Relaxed structures: BaSrTi2O6

In BaSrTi2O6, every Sr atom was replaced by Ca or Pb. Each began in the structure of BaSrTi2O6, and the atoms and the lattice relaxed within its symmetry.

BaCaTi2O6 (Amm2), relaxed in PBEsol (VASP):
{"group": "Amm2", "cell": {"a": 3.84, "b": 7.667, "c": 8.488}, "sites": [["Ba", "2b", 0.5, 0, 0.9617], ["Ca", "2b", 0.5, 0, 0.4031], ["O", "2a", 0, 0, 0.2112], ["O", "2a", 0, 0, 0.7493], ["O", "4d", 0, 0.2173, 0.483], ["O", "4e", 0.5, 0.2432, 0.2308], ["Ti", "4d", 0, 0.2405, 0.6936]]}

BaPbTi2O6 (Amm2), relaxed in PBEsol (VASP):
{"group": "Amm2", "cell": {"a": 3.922, "b": 7.863, "c": 8.239}, "sites": [["Ba", "2b", 0.5, 0, 0.9598], ["O", "2a", 0, 0, 0.2253], ["O", "2a", 0, 0, 0.7278], ["O", "4d", 0, 0.248, 0.4785], ["O", "4e", 0.5, 0.2427, 0.2264], ["Pb", "2b", 0.5, 0, 0.423], ["Ti", "4d", 0, 0.2431, 0.6972]]}

BaCaTi2O6 (Amm2), held on the lattice of BaSrTi2O6, relaxed in PBEsol (VASP):
{"group": "Amm2", "cell": {"a": 3.928, "b": 7.867, "c": 7.971}, "sites": [["Ba", "2b", 0.5, 0, 0.9618], ["Ca", "2b", 0.5, 0, 0.4197], ["O", "2a", 0, 0, 0.223], ["O", "2a", 0, 0, 0.7273], ["O", "4d", 0, 0.2373, 0.474], ["O", "4e", 0.5, 0.2412, 0.2272], ["Ti", "4d", 0, 0.2453, 0.7029]]}
